Relaxed structures: Ga3PAs2

Shear strain was applied to Ga3PAs2 between [1-100] and [0001]. The strain is the decrease of the right angle between them, in hundredths of a radian. Indices refer to the conventional cell of the ordered crystal (P3m1). On the cubic axes of the simpler crystal in which P and As aren't told apart, [0001] is of the type <111> and [1-100] is of the type <211>. Only the atoms relaxed in the strained cells.

Ga3PAs2 (P3m1), +1.12% shear strain between [1-100] and [0001], relaxed in PBEsol (VASP):
{"group": "Cm", "cell": {"a": 6.842, "b": 3.95, "c": 19.338, "beta": 90.64}, "sites": [["As", "2a", 0.1661, 0.5, 0.4583], ["As", "2a", 0.1662, 0.5, 0.9582], ["As", "2a", 0.333, 0, 0.2884], ["As", "2a", 0.4994, 0.5, 0.628], ["Ga", "2a", 0.0002, 0, 0.5017], ["Ga", "2a", 0.0003, 0, 0.0017], ["Ga", "2a", 0.1671, 0.5, 0.8316], ["Ga", "2a", 0.1671, 0.5, 0.3318], ["Ga", "2a", 0.3335, 0, 0.6716], ["Ga", "2a", 0.334, 0, 0.1617], ["P", "2a", 0, 0, 0.1235], ["P", "2a", 0.3332, 0, 0.7934]]}

Ga3PAs2 (P3m1), +2.25% shear strain between [1-100] and [0001], relaxed in PBEsol (VASP):
{"group": "Cm", "cell": {"a": 6.843, "b": 3.95, "c": 19.339, "beta": 91.29}, "sites": [["As", "2a", 0.1655, 0.5, 0.9582], ["As", "2a", 0.1656, 0.5, 0.4582], ["As", "2a", 0.3328, 0, 0.2884], ["As", "2a", 0.4986, 0.5, 0.628], ["Ga", "2a", 0.0005, 0, 0.0017], ["Ga", "2a", 0.0005, 0, 0.5017], ["Ga", "2a", 0.1676, 0.5, 0.8316], ["Ga", "2a", 0.1678, 0.5, 0.3318], ["Ga", "2a", 0.3336, 0, 0.6716], ["Ga", "2a", 0.3346, 0, 0.1617], ["P", "2a", 0.333, 0, 0.7934], ["P", "2a", 0.5, 0.5, 0.1235]]}

Ga3PAs2 (P3m1), +3.38% shear strain between [1-100] and [0001], relaxed in PBEsol (VASP):
{"group": "Cm", "cell": {"a": 6.843, "b": 3.95, "c": 19.34, "beta": 91.94}, "sites": [["As", "2a", 0.1651, 0.5, 0.9582], ["As", "2a", 0.1652, 0.5, 0.4582], ["As", "2a", 0.3325, 0, 0.2884], ["As", "2a", 0.498, 0.5, 0.628], ["Ga", "2a", 0.0008, 0, 0.0017], ["Ga", "2a", 0.0009, 0, 0.5017], ["Ga", "2a", 0.1679, 0.5, 0.8316], ["Ga", "2a", 0.1683, 0.5, 0.3318], ["Ga", "2a", 0.3337, 0, 0.6716], ["Ga", "2a", 0.3351, 0, 0.1617], ["P", "2a", 0.3327, 0, 0.7934], ["P", "2a", 0.4999, 0.5, 0.1235]]}
